Relaxed structures: Sr2MgIr4Ge3

One point defect at a time was put into Sr2MgIr4Ge3: Ge vacancy (5-fold site); He interstitial; C interstitial. The perfect cell has 30 atoms. Its lattice was held, and the atoms relaxed.

A neutral Ge vacancy (5-fold site) in Sr2MgIr4Ge3 (P-4m2), 30-atom cell, relaxed in r2SCAN:
29
Lattice="4.2266 4.2266 0 -8.4532 4.2266 0 0 0 10.6118" pbc="T T T"
Ge -2.159 2.134 0.03
Mg -0.014 4.316 0.028
Ge -6.295 6.32 0.03
Mg -4.213 8.364 0.028
Ir -6.315 4.176 1.494
Ir 2.113 4.227 1.48
Ir -2.138 4.277 1.494
Sr 0 2.113 2.629
Sr -4.201 2.1 2.792
Sr -4.252 6.353 2.792
Ge -6.353 4.228 4.029
Ge -2.101 4.225 4.029
Ge 2.113 4.227 4.006
Ir -0.015 0.119 5.286
Ir -1.99 2.104 5.279
Ir 1.99 2.122 5.279
Ir 0.015 4.107 5.286
Ir -4.227 4.227 5.321
Ir -2.113 6.34 5.329
Ge 0.07 6.278 6.516
Ge -4.297 6.401 6.516
Sr -2.025 4.15 7.847
Sr -6.428 4.303 7.847
Sr 2.113 4.227 7.879
Ir -4.23 2.127 9.063
Ir -4.223 6.326 9.063
Ir 0 2.113 9.405
Mg -4.227 4.227 10.581
Ge -2.113 6.34 10.578

A neutral Ge vacancy (5-fold site) in Sr2MgIr4Ge3 (P-4m2), 30-atom cell, relaxed in PBEsol:
29
Lattice="4.1985 4.1985 0 -8.3971 4.1985 0 0 0 10.5858" pbc="T T T"
Ge -2.122 2.115 0.014
Mg -0.006 4.257 0.016
Ge -6.275 6.282 0.014
Mg -4.193 8.339 0.016
Ir -6.281 4.156 1.494
Ir -2.116 4.242 1.494
Ir 2.099 4.199 1.49
Sr 0 2.099 2.642
Sr -4.23 6.317 2.782
Sr 0.031 6.278 2.782
Ge -6.31 4.199 4.004
Ge -2.087 4.198 4.004
Ge 2.099 4.199 4.004
Ir -0.009 0.135 5.3
Ir -1.959 2.097 5.292
Ir 1.959 2.102 5.292
Ir 0.009 4.064 5.3
Ir -4.199 4.199 5.308
Ir -2.099 6.298 5.316
Ge 0.071 6.236 6.516
Ge -4.27 6.36 6.516
Sr -2.03 4.142 7.836
Sr -6.367 4.255 7.836
Sr 2.099 4.199 7.855
Ir -4.196 2.109 9.041
Ir -4.201 6.288 9.041
Ir 0 2.099 9.275
Mg -4.199 4.199 10.561
Ge -2.099 6.298 10.55

A neutral He interstitial in Sr2MgIr4Ge3 (P-4m2), 30-atom cell, relaxed in r2SCAN:
31
Lattice="4.2266 4.2266 0 -8.4532 4.2266 0 0 0 10.6118" pbc="T T T"
Mg 0.012 0.039 0.022
Mg -0.012 4.187 0.022
Mg -4.226 4.227 0.059
Ge -2.113 6.34 0.129
He 0.002 2.112 1.061
Ir -2.118 4.161 1.531
Ir 2.113 4.226 1.501
Ir -6.335 4.293 1.53
Sr -0.015 6.321 2.727
Sr -4.212 6.359 2.727
Sr -0.001 2.114 3.082
Ge -6.318 4.212 4.046
Ge -2.136 4.242 4.047
Ge 2.113 4.227 4.046
Ir -2.156 2.118 5.365
Ir -4.227 4.227 5.373
Ir -0.008 4.266 5.365
Ir -6.297 6.335 5.364
Ir -2.113 6.34 5.373
Ir -4.218 8.414 5.364
Ge 0 2.113 6.589
Ge -4.253 2.129 6.699
Ge -4.2 6.324 6.699
Sr -2.116 4.185 7.987
Sr 2.113 4.226 7.966
Sr -6.338 4.269 7.987
Ir -0.002 2.113 9.027
Ir -4.133 6.347 9.195
Ir -0.092 6.333 9.196
Ge -2.203 2.082 10.588
Ge -6.249 6.371 10.587

A neutral He interstitial in Sr2MgIr4Ge3 (P-4m2), 30-atom cell, relaxed in PBEsol:
31
Lattice="4.1985 4.1985 0 -8.3971 4.1985 0 0 0 10.5858" pbc="T T T"
Mg 0.01 0.039 0.022
Mg -0.01 4.16 0.022
Mg -4.199 4.199 0.059
Ge -2.1 6.298 0.132
He -0.002 2.1 1.071
Ir -2.102 4.134 1.531
Ir 2.099 4.199 1.507
Ir -6.295 4.263 1.531
Sr -4.186 6.317 2.719
Sr -0.012 6.279 2.719
Sr 0.001 2.099 3.081
Ge -6.275 4.183 4.024
Ge -2.121 4.214 4.023
Ge 2.1 4.199 4.024
Ir -2.144 2.105 5.35
Ir -0.009 4.24 5.35
Ir -4.189 8.355 5.35
Ir -4.198 4.199 5.358
Ir -6.253 6.292 5.35
Ir -2.099 6.297 5.358
Ge 0 2.099 6.578
Ge -4.225 2.117 6.695
Ge -4.172 6.28 6.695
Sr 2.099 4.199 7.94
Sr -6.297 4.237 7.965
Sr -2.1 4.16 7.965
Ir 0.001 2.099 9.007
Ir -4.111 6.304 9.169
Ir -0.089 6.291 9.169
Ge -2.174 2.068 10.558
Ge -6.223 6.329 10.559

A neutral C interstitial in Sr2MgIr4Ge3 (P-4m2), 30-atom cell, relaxed in r2SCAN:
31
Lattice="4.2266 4.2266 0 -8.4532 4.2266 0 0 0 10.6118" pbc="T T T"
Mg 0 0 0.018
Mg -0.037 4.185 0.03
Mg -4.189 4.268 0.03
Ge -2.155 2.071 0.084
Ge -2.071 6.383 0.084
Ir 2.086 3.975 1.522
Ir -6.312 4.478 1.522
C 2.113 2.113 1.564
Ir -2.113 4.227 1.568
Sr -4.227 2.113 2.7
Sr -0.199 2.087 2.824
Sr -4.028 6.366 2.824
Ge -6.307 4.241 4.041
Ge 2.08 4.213 4.041
Ge -2.113 4.227 4.057
Ir 0 0 5.309
Ir 2.113 2.113 5.342
Ir -2.138 2.111 5.358
Ir -4.221 4.214 5.353
Ir -0.006 4.239 5.353
Ir -2.089 6.342 5.358
Ge -0.001 2.107 6.62
Ge -4.225 6.346 6.62
Ge -4.227 2.113 6.688
Sr -6.325 4.213 7.879
Sr 2.098 4.24 7.879
Sr -2.113 4.227 7.975
Ir -0.173 2.1 9.099
Ir -4.054 6.353 9.099
Ir -4.227 2.113 9.199
Ge 2.113 2.113 10.083

A neutral C interstitial in Sr2MgIr4Ge3 (P-4m2), 30-atom cell, relaxed in PBEsol:
31
Lattice="4.1985 4.1985 0 -8.3971 4.1985 0 0 0 10.5858" pbc="T T T"
Mg 0 0 0.022
Mg -4.16 4.246 0.026
Mg -0.039 4.151 0.026
Ge -2.145 2.049 0.096
Ge -2.053 6.348 0.096
Ir 2.07 3.962 1.522
Ir -6.269 4.435 1.522
C 2.099 2.099 1.562
Ir -2.099 4.199 1.567
Sr -4.199 2.099 2.697
Sr -0.194 2.076 2.821
Sr -4.005 6.321 2.821
Ge -6.265 4.213 4.018
Ge -2.099 4.199 4.037
Ge 2.067 4.184 4.018
Ir 0 0 5.294
Ir -2.126 2.096 5.344
Ir 2.099 2.099 5.329
Ir -4.192 4.184 5.339
Ir -0.007 4.213 5.339
Ir -2.073 6.301 5.344
Ge -0.002 2.093 6.613
Ge -4.196 6.304 6.613
Ge -4.199 2.099 6.686
Sr -6.281 4.187 7.854
Sr 2.082 4.21 7.854
Sr -2.099 4.199 7.953
Ir -0.182 2.081 9.071
Ir -4.017 6.316 9.071
Ir -4.199 2.099 9.174
Ge 2.099 2.099 10.052
